Relaxed structures from a DFT study of B on N's site in InN (P63mc)

They can include metastable forms and reference structures, such as a clean host or a free molecule. Learned potentials proposed many of the starting structures, and made any amorphous part.

A periodic cell (BIn36N35, net moment 2 μB), relaxed in HSE06:
72
Lattice="10.6423 0 0 5.3212 9.2165 0 0 0 11.4437" pbc="T T T"
N 3.573 2.054 2.142
N 7.061 2.066 2.148
N 7.114 8.145 2.141
B 10.64 2.087 2.154
N 5.301 5.124 2.161
N 12.398 5.136 2.17
N 8.835 5.164 2.158
N 10.647 8.2 2.159
N 14.177 8.193 2.161
In 1.85 0.956 2.823
In 3.528 4.101 2.845
In 7.086 4.117 2.845
In 5.32 7.173 2.839
In 5.318 1.02 2.852
In 8.762 1 2.908
In 10.588 4.176 2.931
In 8.88 7.175 2.858
In 12.406 7.171 2.858
N 1.786 1.025 5.005
N 5.327 1.032 5.017
N 3.546 4.111 5.015
N 7.096 4.112 5.018
N 5.323 7.176 5.01
N 8.879 7.185 5.026
N 12.421 7.184 5.024
N 8.853 1.026 5.063
N 10.642 4.152 5.099
In 3.557 2.066 5.696
In 7.083 2.074 5.723
In 10.649 2.072 5.678
In 5.321 5.13 5.708
In 8.852 5.147 5.739
In 12.432 5.145 5.733
In 7.095 8.191 5.699
In 10.65 8.205 5.721
In 14.198 8.188 5.721
N 10.652 2.041 7.856
N 3.564 2.055 7.859
N 7.092 2.056 7.884
N 5.321 5.12 7.88
N 8.862 5.12 7.9
N 12.425 5.124 7.898
N 7.099 8.173 7.861
N 10.649 8.192 7.886
N 14.192 8.18 7.883
In 1.793 1.011 8.511
In 8.87 1.02 8.531
In 10.645 4.09 8.543
In 5.325 1.024 8.571
In 3.551 4.094 8.578
In 7.091 4.099 8.586
In 5.325 7.165 8.575
In 8.874 7.168 8.575
In 12.418 7.168 8.588
N 1.843 0.984 10.661
N 5.345 1.022 10.737
N 8.871 1.012 10.697
N 3.553 4.096 10.748
N 10.655 4.078 10.718
N 5.33 7.169 10.744
N 8.893 7.156 10.738
N 7.103 4.101 10.753
N 12.426 7.162 10.755
In 10.699 1.988 11.317
In 3.566 2.043 11.411
In 7.117 2.049 11.419
In 5.326 5.122 11.439
In 8.89 5.11 11.438
In 12.413 5.11 11.441
In 7.119 8.18 11.418
In 10.654 8.194 11.431
In 14.199 8.198 11.43

A periodic cell (BIn36N35, charge -1, net moment 1 μB), relaxed in HSE06:
72
Lattice="10.6423 0 0 5.3212 9.2165 0 0 0 11.4437" pbc="T T T"
In 5.324 5.124 0.003
B 10.657 2.058 2.126
N 8.831 5.17 2.148
N 7.118 8.127 2.148
N 3.547 2.024 2.164
N 7.091 2.039 2.164
N 5.303 5.101 2.168
N 12.404 5.14 2.162
N 10.65 8.197 2.161
N 14.178 8.175 2.161
In 3.517 4.08 2.837
In 7.1 4.097 2.836
In 5.324 7.16 2.835
In 1.769 0.942 2.878
In 5.319 1.021 2.85
In 8.843 0.988 2.929
In 10.588 4.132 2.864
In 8.88 7.173 2.854
In 12.412 7.167 2.852
N 5.334 1.027 5.019
N 3.553 4.1 5.011
N 7.098 4.102 5.012
N 5.328 7.165 5.012
N 8.886 7.179 5.025
N 12.423 7.179 5.021
N 1.814 1.003 5.069
N 8.849 1.01 5.096
N 10.647 4.142 5.063
In 3.566 2.056 5.71
In 7.089 2.065 5.725
In 10.659 2.061 5.651
In 5.324 5.121 5.705
In 8.863 5.136 5.714
In 12.432 5.134 5.71
In 7.103 8.177 5.718
In 10.654 8.201 5.72
In 14.201 8.176 5.728
N 10.649 2.053 7.833
N 3.569 2.059 7.874
N 7.085 2.06 7.886
N 5.321 5.12 7.881
N 8.851 5.131 7.875
N 12.437 5.133 7.874
N 7.094 8.172 7.878
N 10.649 8.197 7.889
N 14.196 8.178 7.889
In 1.78 1.023 8.512
In 8.876 1.029 8.524
In 10.644 4.106 8.512
In 5.324 1.029 8.589
In 3.548 4.096 8.584
In 7.094 4.101 8.586
In 5.324 7.164 8.588
In 8.871 7.171 8.58
In 12.421 7.17 8.588
N 10.649 4.145 10.649
N 1.813 1.013 10.652
N 8.867 1.027 10.673
N 8.879 7.181 10.74
N 5.334 1.035 10.755
N 3.549 4.099 10.754
N 7.1 4.103 10.754
N 5.327 7.172 10.755
N 12.43 7.181 10.752
In 3.536 2.039 11.432
In 7.128 2.046 11.432
In 10.672 2.074 11.369
In 8.891 5.126 11.429
In 12.402 5.122 11.432
In 7.104 8.218 11.429
In 10.651 8.2 11.435
In 14.203 8.227 11.433

A periodic cell (BIn36N35, charge +1, net moment 3 μB), relaxed in HSE06:
72
Lattice="10.6423 0 0 5.3212 9.2165 0 0 0 11.4437" pbc="T T T"
N 3.573 2.056 2.148
N 7.072 2.055 2.147
N 8.856 5.138 2.149
N 12.437 5.136 2.146
N 14.186 8.168 2.149
B 10.642 2.044 2.151
N 5.325 5.121 2.156
N 7.105 8.172 2.152
N 10.646 8.192 2.157
In 5.327 7.162 2.85
In 1.909 0.948 2.91
In 8.74 0.948 2.908
In 5.323 1.01 2.859
In 3.559 4.102 2.852
In 7.092 4.104 2.85
In 10.644 4.254 2.909
In 8.878 7.173 2.857
In 12.407 7.173 2.858
N 5.325 1.025 5.018
N 3.554 4.101 5.016
N 7.099 4.101 5.015
N 5.327 7.17 5.014
N 8.876 7.175 5.02
N 12.419 7.173 5.019
N 1.793 1.018 5.053
N 8.857 1.018 5.052
N 10.646 4.118 5.052
In 3.57 2.065 5.724
In 7.082 2.066 5.724
In 10.646 2.052 5.701
In 5.327 5.125 5.713
In 8.854 5.135 5.725
In 12.441 5.134 5.726
In 7.098 8.174 5.724
In 10.648 8.197 5.721
In 14.198 8.174 5.723
N 10.641 2.048 7.872
N 3.554 2.053 7.883
N 7.085 2.054 7.884
N 5.321 5.119 7.88
N 8.86 5.125 7.885
N 12.423 5.123 7.885
N 7.094 8.181 7.883
N 10.642 8.192 7.884
N 14.191 8.18 7.882
In 1.783 1.017 8.528
In 8.858 1.016 8.527
In 10.641 4.106 8.53
In 5.32 1.021 8.575
In 3.552 4.098 8.576
In 7.09 4.099 8.577
In 5.322 7.163 8.577
In 8.871 7.17 8.576
In 12.413 7.17 8.575
N 1.799 1.018 10.706
N 5.328 1.026 10.742
N 8.856 1.018 10.704
N 3.556 4.101 10.745
N 7.103 4.102 10.746
N 10.649 4.125 10.709
N 5.329 7.173 10.746
N 8.878 7.176 10.743
N 12.421 7.175 10.743
In 10.648 2.053 11.239
In 3.559 2.054 11.415
In 7.097 2.055 11.415
In 5.329 5.126 11.432
In 8.871 5.131 11.421
In 12.428 5.129 11.415
In 7.104 8.194 11.422
In 10.65 8.198 11.428
In 14.196 8.193 11.416

A periodic cell (BIn36N35, charge +2), relaxed in DD-RSH-CAM:
72
Lattice="10.6423 0 0 5.3212 9.2165 0 0 0 11.4437" pbc="T T T"
In 8.825 5.127 0.007
In 7.055 8.186 0.011
In 14.155 8.165 0.003
N 4.097 2.322 1.9
N 5.334 5.133 2.147
B 2.923 1.911 2.227
N 7.202 2.03 2.168
N 8.839 5.137 2.176
N 12.373 5.09 2.155
N 6.992 8.165 2.18
N 10.59 8.187 2.153
N 14.132 8.168 2.176
In 5.525 0.939 2.907
In 8.919 1 2.882
In 7.08 4.084 2.864
In 10.59 4.23 2.938
In 3.565 4.317 2.933
In 5.259 7.13 2.869
In 8.791 7.214 2.874
In 12.357 7.166 2.851
In 1.169 0.874 3.007
N 5.265 1.013 5.024
N 3.495 4.085 5.046
N 7.048 4.088 5.022
N 5.255 7.143 5.031
N 8.807 7.164 5.03
N 12.355 7.151 5.012
N 1.639 0.988 5.117
N 8.802 1.006 5.052
N 10.582 4.083 5.058
In 3.465 2.017 5.687
In 7.044 2.054 5.728
In 5.292 5.108 5.741
In 8.797 5.127 5.741
In 12.361 5.122 5.74
In 10.584 8.167 5.723
In 14.13 8.168 5.725
In 10.537 2.049 5.804
In 7.025 8.141 5.752
N 3.505 2.033 7.876
N 7.056 2.046 7.882
N 5.29 5.111 7.891
N 8.813 5.114 7.904
N 12.353 5.115 7.889
N 7.042 8.154 7.904
N 10.59 8.158 7.879
N 14.136 8.162 7.888
N 10.577 2.044 7.962
In 1.73 0.985 8.508
In 5.304 0.989 8.507
In 3.502 4.112 8.51
In 8.793 0.984 8.561
In 7.049 4.082 8.593
In 10.584 4.111 8.575
In 5.264 7.152 8.593
In 8.818 7.156 8.596
In 12.364 7.157 8.586
N 1.774 1.015 10.717
N 5.354 0.993 10.68
N 8.839 0.995 10.746
N 3.521 4.139 10.681
N 7.07 4.084 10.765
N 10.606 4.094 10.777
N 5.29 7.171 10.757
N 8.828 7.169 10.769
N 12.378 7.155 10.758
In 3.594 2.073 11.1
In 10.62 2.025 11.199
In 7.083 2.045 11.437
In 5.299 5.121 11.421
In 12.394 5.112 11.414
In 10.607 8.185 11.42

A periodic cell (BIn36N35, charge +1, net moment 1 μB), relaxed in DD-RSH-CAM:
72
Lattice="10.6423 0 0 5.3212 9.2165 0 0 0 11.4437" pbc="T T T"
N 7.103 2.088 1.977
N 14.224 8.179 1.983
N 3.569 2.064 2.133
N 5.342 5.131 2.133
N 8.888 5.129 2.131
N 12.435 5.132 2.132
N 7.11 8.206 2.136
N 10.663 8.207 2.131
In 9.016 1.109 2.194
In 1.848 1.004 2.81
In 5.391 1.04 2.782
In 3.571 4.117 2.82
In 7.114 4.089 2.787
In 10.659 4.153 2.812
In 5.319 7.187 2.788
In 8.895 7.181 2.824
In 12.46 7.216 2.783
B 9.038 1.145 4.396
N 1.785 1.036 4.964
N 5.344 1.035 4.959
N 3.563 4.11 4.983
N 7.119 4.102 4.967
N 10.658 4.103 4.97
N 5.337 7.182 4.966
N 8.886 7.18 4.984
N 12.433 7.184 4.96
N 8.864 1.012 5.67
In 3.577 2.062 5.657
In 5.345 5.133 5.653
In 8.88 5.137 5.681
In 12.437 5.142 5.662
In 7.111 8.192 5.676
In 10.659 8.203 5.671
In 6.915 2.173 5.825
In 14.206 7.972 5.822
In 10.882 2.189 5.864
N 3.548 2.052 7.822
N 5.328 5.122 7.815
N 8.884 5.126 7.842
N 12.422 5.114 7.827
N 7.107 8.2 7.836
N 10.649 8.195 7.829
N 7.06 2.075 7.941
N 14.198 8.143 7.941
N 10.688 2.069 7.964
In 8.865 1.016 8.483
In 3.559 4.101 8.522
In 8.88 7.174 8.532
In 1.823 1.003 8.576
In 5.287 1.005 8.55
In 7.099 4.147 8.553
In 10.651 4.142 8.575
In 5.368 7.144 8.552
In 12.383 7.144 8.553
N 1.797 1.025 10.739
N 5.294 1.014 10.699
N 8.863 1.018 10.682
N 3.562 4.106 10.697
N 7.108 4.144 10.698
N 10.654 4.107 10.739
N 12.391 7.15 10.701
N 5.37 7.157 10.698
N 8.882 7.177 10.704
In 7.056 2.085 11.258
In 10.661 2.052 11.298
In 14.2 8.137 11.265
In 3.563 2.073 11.402
In 5.331 5.127 11.408
In 8.877 5.141 11.405
In 12.44 5.121 11.404
In 7.117 8.187 11.408
In 10.646 8.196 11.403

A periodic cell (BIn36N35, charge -2), relaxed in DD-RSH-CAM:
72
Lattice="10.6423 0 0 5.3212 9.2165 0 0 0 11.4437" pbc="T T T"
In 5.331 5.131 0.011
In 7.099 8.231 0.002
N 3.598 2.045 2.159
N 7.043 2.038 2.159
B 10.635 2.024 2.165
N 5.331 5.125 2.174
N 8.865 5.15 2.158
N 12.439 5.16 2.154
N 14.155 8.148 2.157
N 7.123 8.167 2.162
N 10.639 8.188 2.164
In 3.543 4.091 2.827
In 7.118 4.083 2.827
In 5.323 7.193 2.83
In 8.868 7.164 2.85
In 1.792 1.028 2.877
In 5.319 1.015 2.854
In 8.849 1.007 2.861
In 10.66 4.101 2.851
In 12.408 7.166 2.853
N 5.328 1.02 5.03
N 3.561 4.103 5.011
N 7.1 4.1 5.011
N 5.328 7.17 5.013
N 8.881 7.171 5.027
N 12.416 7.171 5.029
N 1.828 1.004 5.09
N 8.832 1.001 5.082
N 10.654 4.138 5.066
In 10.648 2.045 5.622
In 3.57 2.06 5.72
In 7.09 2.057 5.713
In 5.332 5.127 5.7
In 8.87 5.127 5.707
In 12.435 5.127 5.711
In 7.105 8.183 5.716
In 10.648 8.194 5.72
In 14.194 8.182 5.715
N 10.64 2.046 7.819
N 3.565 2.062 7.885
N 7.075 2.06 7.878
N 5.323 5.122 7.879
N 8.85 5.128 7.872
N 12.437 5.127 7.877
N 7.092 8.173 7.883
N 10.642 8.192 7.891
N 14.19 8.17 7.882
In 1.771 1.026 8.519
In 8.865 1.024 8.516
In 10.642 4.096 8.511
In 5.32 1.025 8.589
In 3.553 4.099 8.588
In 7.093 4.097 8.585
In 5.32 7.166 8.589
In 8.865 7.165 8.588
In 12.416 7.165 8.586
N 10.649 4.14 10.647
N 1.8 1.024 10.661
N 5.324 1.029 10.749
N 8.846 1.017 10.655
N 8.869 7.178 10.748
N 12.421 7.177 10.746
N 3.557 4.105 10.754
N 7.101 4.103 10.752
N 5.327 7.178 10.755
In 3.534 2.044 11.442
In 7.118 2.042 11.441
In 10.642 2.071 11.408
In 8.895 5.119 11.439
In 12.404 5.12 11.435
In 10.646 8.198 11.438
In 14.194 8.226 11.441

A periodic cell (BIn36N35, net moment 2 μB), relaxed in DD-RSH-CAM:
72
Lattice="10.6423 0 0 5.3212 9.2165 0 0 0 11.4437" pbc="T T T"
N 3.574 2.054 2.141
N 7.059 2.067 2.147
N 7.114 8.144 2.141
B 10.638 2.087 2.154
N 5.302 5.123 2.161
N 12.402 5.137 2.169
N 8.835 5.164 2.158
N 10.646 8.2 2.159
N 14.177 8.19 2.16
In 1.859 0.951 2.829
In 3.529 4.101 2.845
In 7.086 4.117 2.845
In 5.321 7.172 2.84
In 5.318 1.019 2.853
In 8.753 0.994 2.912
In 10.59 4.189 2.935
In 8.88 7.175 2.858
In 12.405 7.171 2.858
N 1.787 1.025 5.01
N 5.327 1.032 5.018
N 3.547 4.111 5.015
N 7.097 4.112 5.018
N 5.323 7.175 5.01
N 8.879 7.185 5.026
N 12.421 7.184 5.024
N 8.852 1.026 5.066
N 10.642 4.152 5.101
In 3.558 2.067 5.697
In 7.082 2.075 5.724
In 10.649 2.072 5.679
In 5.322 5.13 5.708
In 8.852 5.147 5.739
In 12.433 5.145 5.734
In 7.096 8.19 5.7
In 10.65 8.204 5.721
In 14.197 8.186 5.721
N 10.651 2.04 7.856
N 3.563 2.055 7.861
N 7.091 2.056 7.885
N 5.321 5.12 7.88
N 8.861 5.12 7.901
N 12.426 5.124 7.898
N 7.098 8.173 7.862
N 10.649 8.192 7.887
N 14.192 8.179 7.883
In 1.793 1.011 8.511
In 8.869 1.02 8.528
In 10.645 4.09 8.541
In 5.324 1.023 8.571
In 3.551 4.094 8.578
In 7.09 4.099 8.586
In 5.325 7.165 8.575
In 8.874 7.168 8.575
In 12.418 7.168 8.587
N 1.843 0.984 10.661
N 5.344 1.022 10.737
N 8.869 1.011 10.694
N 3.553 4.096 10.748
N 10.655 4.081 10.716
N 5.331 7.17 10.744
N 8.893 7.157 10.738
N 7.103 4.101 10.753
N 12.426 7.163 10.754
In 10.698 1.989 11.305
In 3.567 2.043 11.41
In 7.117 2.049 11.418
In 5.326 5.122 11.438
In 8.889 5.111 11.437
In 12.414 5.111 11.439
In 7.119 8.179 11.418
In 10.654 8.194 11.431
In 14.199 8.197 11.429

A periodic cell (BIn36N35, charge -1, net moment 1 μB), relaxed in DD-RSH-CAM:
72
Lattice="10.6423 0 0 5.3212 9.2165 0 0 0 11.4437" pbc="T T T"
In 5.324 5.124 0.002
B 10.657 2.056 2.125
N 8.831 5.169 2.148
N 7.117 8.127 2.148
N 3.549 2.026 2.164
N 7.089 2.04 2.164
N 5.304 5.101 2.167
N 12.407 5.141 2.16
N 10.649 8.197 2.161
N 14.178 8.171 2.16
In 3.519 4.081 2.837
In 7.1 4.098 2.836
In 5.324 7.16 2.835
In 1.78 0.937 2.886
In 5.319 1.019 2.851
In 8.833 0.981 2.932
In 10.591 4.144 2.866
In 8.879 7.172 2.854
In 12.411 7.167 2.852
N 5.334 1.027 5.019
N 3.553 4.1 5.012
N 7.099 4.102 5.013
N 5.328 7.165 5.013
N 8.886 7.178 5.025
N 12.423 7.179 5.021
N 1.815 1.003 5.074
N 8.848 1.01 5.098
N 10.647 4.141 5.063
In 3.568 2.057 5.713
In 7.088 2.065 5.725
In 10.659 2.06 5.653
In 5.325 5.121 5.705
In 8.863 5.136 5.714
In 12.432 5.134 5.71
In 7.104 8.176 5.721
In 10.654 8.2 5.72
In 14.201 8.175 5.729
N 10.648 2.053 7.833
N 3.568 2.059 7.876
N 7.084 2.06 7.886
N 5.32 5.119 7.881
N 8.85 5.131 7.875
N 12.437 5.133 7.874
N 7.094 8.172 7.88
N 10.648 8.197 7.89
N 14.196 8.178 7.889
In 1.78 1.023 8.512
In 8.874 1.028 8.522
In 10.644 4.107 8.509
In 5.324 1.028 8.588
In 3.548 4.097 8.584
In 7.093 4.101 8.586
In 5.324 7.163 8.588
In 8.871 7.171 8.58
In 12.42 7.169 8.587
N 10.649 4.149 10.647
N 1.813 1.014 10.654
N 8.865 1.026 10.672
N 8.879 7.182 10.74
N 5.334 1.035 10.755
N 3.55 4.1 10.755
N 7.1 4.104 10.754
N 5.328 7.172 10.755
N 12.43 7.182 10.752
In 3.537 2.04 11.43
In 7.126 2.046 11.43
In 10.669 2.077 11.353
In 8.89 5.127 11.427
In 12.404 5.124 11.43
In 7.104 8.217 11.429
In 10.651 8.2 11.434
In 14.202 8.226 11.432

A periodic cell (BIn36N35, charge +1, net moment 3 μB), relaxed in DD-RSH-CAM:
72
Lattice="10.6423 0 0 5.3212 9.2165 0 0 0 11.4437" pbc="T T T"
B 10.642 2.044 2.15
N 3.575 2.057 2.147
N 7.07 2.056 2.147
N 8.855 5.139 2.149
N 12.439 5.137 2.146
N 14.185 8.165 2.148
N 5.325 5.12 2.156
N 7.106 8.17 2.151
N 10.645 8.191 2.158
In 5.328 7.161 2.85
In 1.917 0.943 2.914
In 8.732 0.944 2.911
In 5.323 1.009 2.859
In 3.559 4.103 2.852
In 7.092 4.104 2.851
In 10.644 4.262 2.912
In 8.878 7.173 2.857
In 12.407 7.173 2.859
N 5.325 1.024 5.019
N 3.554 4.102 5.016
N 7.099 4.101 5.016
N 5.327 7.17 5.015
N 8.877 7.175 5.021
N 12.419 7.174 5.02
N 1.794 1.017 5.056
N 8.856 1.017 5.055
N 10.646 4.12 5.055
In 3.571 2.066 5.724
In 7.082 2.066 5.724
In 10.646 2.052 5.7
In 5.327 5.125 5.712
In 8.853 5.136 5.725
In 12.441 5.135 5.726
In 7.098 8.173 5.724
In 10.648 8.197 5.721
In 14.198 8.173 5.724
N 10.641 2.047 7.872
N 3.554 2.053 7.883
N 7.085 2.054 7.884
N 5.321 5.119 7.88
N 8.859 5.125 7.886
N 12.424 5.123 7.886
N 7.094 8.18 7.883
N 10.642 8.192 7.885
N 14.191 8.179 7.883
In 1.783 1.016 8.526
In 8.857 1.016 8.525
In 10.64 4.107 8.528
In 5.32 1.02 8.575
In 3.552 4.098 8.576
In 7.09 4.099 8.577
In 5.321 7.162 8.577
In 8.871 7.17 8.576
In 12.412 7.17 8.575
N 1.801 1.016 10.704
N 5.329 1.026 10.742
N 8.854 1.017 10.701
N 3.556 4.101 10.745
N 7.103 4.102 10.746
N 10.649 4.128 10.707
N 5.33 7.173 10.746
N 8.879 7.176 10.743
N 12.421 7.175 10.743
In 10.648 2.053 11.227
In 3.559 2.054 11.413
In 7.097 2.055 11.413
In 5.329 5.126 11.432
In 8.871 5.131 11.421
In 12.428 5.13 11.414
In 7.104 8.193 11.422
In 10.65 8.198 11.428
In 14.196 8.193 11.415
